Trigonal SbBP2 from first principles

This crystal was modelled from GaBP2 (R3m; itself made from GaP by substitution) by replacing Ga by In, then replacing In by Sb.

Method
The geometry is from PBE (VASP, 520 eV cutoff) under symmetry constraints. Values from the machine-learned potential PET-OMat-S follow a separate relaxation.

Computing times, on virtual CPUs of a shared server
Method | k-points | One run
PBE (VASP) | 12×12×12 | 89 s on 1 CPU
MS2 (VASP) | 12×12×12 | 8.2 min on 1 CPU
PET-OMat-S | n/a | under 1 s on 1 CPU
One run is the wall time to compute the 4-atom cell from scratch, at fixed geometry with those k-points, plus any analysis of its bands, orbitals and charges, which differs between methods.

The cell's proportions changed by 29% as it relaxed. A machine-learned potential finds that this structure, once disturbed, distorts and gains at least 29 meV per atom. The density of states is a broadened average over interpolated bands, and can be 20% or more from the value at the Fermi level itself. The formation energy's elemental references include orthorhombic P. The Fermi velocity is from interpolated bands, which at times puts it 10 to 20% too low.

Structure
The crystal is trigonal (R3m). Its primitive cell in POSCAR format:
SbBP2
1.0
-1.7187 2.9768 0
1.7187 2.9768 0
-1.7187 -0.9923 -7.5869
B P Sb
1 2 1
Direct
0.493 0.0141 0.5211
0.8497 0.3005 0.4508
0.4053 0.1893 0.784
0.0019 0.9961 0.9942

Properties
Property | Method and value
Formation energy (eV/atom) | PBE gives 0.223, PET-OMat-S gives 0.206
Volume per atom (Å³) | PBE gives 19.41, PET-OMat-S gives 19.65
Density of states at E_F (states/eV per atom) | PBE gives 0.30
Mean Fermi velocity (10⁵ m/s) | PBE gives 5.5

It has no band gap in PBE, and the states at the Fermi level are mainly P p and Sb p. Local-orbital LDA in the program SIESTA has no result, as its relaxation didn't settle in 14 steps.

Stability
At 0 K, PET-OMat-S finds almost no stiffness against one strain. In PBE it is unstable against its elements.